Relaxed structures: Co2MnGa

One point defect at a time was put into Co2MnGa: Mn vacancy; Co vacancy. The perfect cell has 32 atoms. Its lattice was held, and the atoms relaxed.

A neutral Mn vacancy in Co2MnGa (Fm-3m), 32-atom cell, spin-polarized, relaxed in PBEsol (GPAW):
{"group": "Fm-3m", "cell": {"a": 11.311}, "sites": [["Co", "32f", 0.1247, 0.1247, 0.1247], ["Co", "32f", 0.1252, 0.1252, 0.3748], ["Ga", "8c", 0.25, 0.25, 0.25], ["Ga", "24e", 0, 0, 0.2519], ["Mn", "4a", 0, 0, 0], ["Mn", "24d", 0, 0.25, 0.25]]}

A neutral Co vacancy in Co2MnGa (Fm-3m), 32-atom cell, spin-polarized, relaxed in PBEsol (GPAW):
{"group": "F-43m", "cell": {"a": 11.311}, "sites": [["Co", "4b", 0, 0, 0.5], ["Co", "4c", 0.25, 0.25, 0.25], ["Co", "4d", 0.25, 0.25, 0.75], ["Co", "24f", 0, 0, 0.254], ["Co", "24g", 0.0017, 0.25, 0.25], ["Ga", "16e", 0.1189, 0.1189, 0.1189], ["Ga", "16e", 0.1259, 0.1259, 0.6259], ["Mn", "16e", 0.1217, 0.1217, 0.8783], ["Mn", "16e", 0.126, 0.126, 0.374]]}
